Relaxed structures: Pr2O2S

In Pr2O2S, every S atom was replaced by Se or Te. Each began in the structure of Pr2O2S, and the atoms and the lattice relaxed within its symmetry.

Pr2O2Se (P-3m1), spin-polarized, relaxed in PBEsol (VASP):
{"group": "P-3m1", "cell": {"a": 3.913, "c": 6.93}, "sites": [["O", "2d", "1/3", "2/3", 0.6264], ["Pr", "2d", "1/3", "2/3", 0.2884], ["Se", "1a", 0, 0, 0]]}

Pr2O2Se (P-3m1), spin-polarized, relaxed in r2SCAN (VASP):
{"group": "P-3m1", "cell": {"a": 3.995, "c": 7.042}, "sites": [["O", "2d", "1/3", "2/3", 0.6277], ["Pr", "2d", "1/3", "2/3", 0.2869], ["Se", "1a", 0, 0, 0]]}

Pr2O2Se (P-3m1), spin-polarized, relaxed in MS-B86bl (VASP):
{"group": "P-3m1", "cell": {"a": 3.992, "c": 7.058}, "sites": [["O", "2d", "1/3", "2/3", 0.6277], ["Pr", "2d", "1/3", "2/3", 0.2872], ["Se", "1a", 0, 0, 0]]}

Pr2O2Te (P-3m1), spin-polarized, relaxed in MS-B86bl (VASP):
{"group": "P-3m1", "cell": {"a": 4.036, "c": 7.524}, "sites": [["O", "2d", "1/3", "2/3", 0.6206], ["Pr", "2d", "1/3", "2/3", 0.3029], ["Te", "1a", 0, 0, 0]]}

Pr2O2Se (P-3m1), held on the lattice of Pr2O2S, spin-polarized, relaxed in PBEsol (VASP):
{"group": "P-3m1", "cell": {"a": 3.884, "c": 6.68}, "sites": [["O", "2d", "1/3", "2/3", 0.6293], ["Pr", "2d", "1/3", "2/3", 0.2853], ["Se", "1a", 0, 0, 0]]}
